Relaxed structures: AlN

A uniaxial stress strained AlN along [0001]. Positive strain is tensile. The atoms and the rest of the lattice relaxed, so that the only stress is the imposed one.

AlN (P63mc), -1.2% uniaxial strain along [0001], relaxed in PBEsol (VASP):
{"group": "P6_3mc", "cell": {"a": 3.122, "c": 4.924}, "sites": [["Al", "2b", "1/3", "2/3", 0.9975], ["N", "2b", "1/3", "2/3", 0.3825]]}

AlN (P63mc), +1.2% uniaxial strain along [0001], relaxed in PBEsol (VASP):
{"group": "P6_3mc", "cell": {"a": 3.106, "c": 5.043}, "sites": [["Al", "2b", "1/3", "2/3", 0.0003], ["N", "2b", "1/3", "2/3", 0.3797]]}

AlN (P63mc), +2.4% uniaxial strain along [0001], relaxed in PBEsol (VASP):
{"group": "P6_3mc", "cell": {"a": 3.1, "c": 5.103}, "sites": [["Al", "2b", "1/3", "2/3", 0.0015], ["N", "2b", "1/3", "2/3", 0.3785]]}

AlN (P63mc), +2.4% uniaxial strain along [0001], other dimensions held, relaxed in PBEsol (VASP):
{"group": "P6_3mc", "cell": {"a": 3.114, "c": 5.103}, "sites": [["Al", "2b", "1/3", "2/3", 0.0011], ["N", "2b", "1/3", "2/3", 0.3789]]}
